Relaxed structures: KUCuSe3

In KUCuSe3, every Se atom was replaced by S or Te. Each began in the structure of KUCuSe3, and the atoms and the lattice relaxed within its symmetry.

KUCuSe3 (Cmcm), spin-polarized, relaxed in PBEsol (VASP):
{"group": "Cmcm", "cell": {"a": 4.014, "b": 14.504, "c": 10.467}, "sites": [["Cu", "4c", 0, 0.4691, 0.25], ["K", "4c", 0, 0.2532, 0.75], ["Se", "4c", 0, 0.0673, 0.25], ["Se", "8f", 0, 0.3726, 0.0623], ["U", "4a", 0, 0, 0]]}

KUCuSe3 (Cmcm), spin-polarized, relaxed in LDA (our DFT code):
{"group": "Cmcm", "cell": {"a": 3.97, "b": 14.061, "c": 10.36}, "sites": [["Cu", "4c", 0, 0.4682, 0.25], ["K", "4c", 0, 0.2543, 0.75], ["Se", "4c", 0, 0.0682, 0.25], ["Se", "8f", 0, 0.3692, 0.063], ["U", "4a", 0, 0, 0]]}

KUCuS3 (Cmcm), spin-polarized, relaxed in LDA (our DFT code):
{"group": "Cmcm", "cell": {"a": 3.843, "b": 13.469, "c": 10.003}, "sites": [["Cu", "4c", 0, 0.4667, 0.25], ["K", "4c", 0, 0.2575, 0.75], ["S", "4c", 0, 0.0633, 0.25], ["S", "8f", 0, 0.3725, 0.0634], ["U", "4a", 0, 0, 0]]}

KUCuS3 (Cmcm), spin-polarized, relaxed in r2SCAN (VASP):
{"group": "Cmcm", "cell": {"a": 3.973, "b": 13.924, "c": 10.369}, "sites": [["Cu", "4c", 0, 0.4653, 0.25], ["K", "4c", 0, 0.2572, 0.75], ["S", "4c", 0, 0.0603, 0.25], ["S", "8f", 0, 0.375, 0.0652], ["U", "4a", 0, 0, 0]]}

KUCuTe3 (Cmcm), spin-polarized, relaxed in LDA (our DFT code):
{"group": "Cmcm", "cell": {"a": 4.183, "b": 15.108, "c": 11.008}, "sites": [["Cu", "4c", 0, 0.4697, 0.25], ["K", "4c", 0, 0.2518, 0.75], ["Te", "4c", 0, 0.0714, 0.25], ["Te", "8f", 0, 0.3664, 0.0643], ["U", "4a", 0, 0, 0]]}
